Relaxed structures: IrCo2Ni

Hydrostatic pressure was applied to IrCo2Ni. The atoms and the lattice relaxed at each pressure.

IrCo2Ni (P4/mmm), spin-polarized, relaxed in PBE (VASP):
{"group": "P4/mmm", "cell": {"a": 2.597, "c": 7.089}, "sites": [["Co", "2g", 0, 0, 0.2389], ["Ir", "1d", 0.5, 0.5, 0.5], ["Ni", "1c", 0.5, 0.5, 0]]}

IrCo2Ni (P4/mmm), spin-polarized, relaxed in r2SCAN (VASP) (doubtful):
{"group": "P4/mmm", "cell": {"a": 2.619, "c": 6.992}, "sites": [["Co", "2g", 0, 0, 0.2366], ["Ir", "1d", 0.5, 0.5, 0.5], ["Ni", "1c", 0.5, 0.5, 0]]}

IrCo2Ni (P4/mmm), at 4 GPa, spin-polarized, relaxed in PBE (VASP):
{"group": "P4/mmm", "cell": {"a": 2.584, "c": 7.031}, "sites": [["Co", "2g", 0, 0, 0.2384], ["Ir", "1d", 0.5, 0.5, 0.5], ["Ni", "1c", 0.5, 0.5, 0]]}

IrCo2Ni (P4/mmm), at 8 GPa, spin-polarized, relaxed in PBE (VASP):
{"group": "P4/mmm", "cell": {"a": 2.574, "c": 6.975}, "sites": [["Co", "2g", 0, 0, 0.238], ["Ir", "1d", 0.5, 0.5, 0.5], ["Ni", "1c", 0.5, 0.5, 0]]}

IrCo2Ni (P4/mmm), at 12 GPa, spin-polarized, relaxed in PBE (VASP):
{"group": "P4/mmm", "cell": {"a": 2.564, "c": 6.92}, "sites": [["Co", "2g", 0, 0, 0.2376], ["Ir", "1d", 0.5, 0.5, 0.5], ["Ni", "1c", 0.5, 0.5, 0]]}

IrCo2Ni (P4/mmm), at 16 GPa, spin-polarized, relaxed in PBE (VASP) (doubtful):
{"group": "P4/mmm", "cell": {"a": 2.556, "c": 6.861}, "sites": [["Co", "2g", 0, 0, 0.2373], ["Ir", "1d", 0.5, 0.5, 0.5], ["Ni", "1c", 0.5, 0.5, 0]]}

IrCo2Ni (P4/mmm), at 16 GPa, spin-polarized, relaxed in r2SCAN (VASP) (doubtful):
{"group": "P4/mmm", "cell": {"a": 2.569, "c": 6.816}, "sites": [["Co", "2g", 0, 0, 0.234], ["Ir", "1d", 0.5, 0.5, 0.5], ["Ni", "1c", 0.5, 0.5, 0]]}
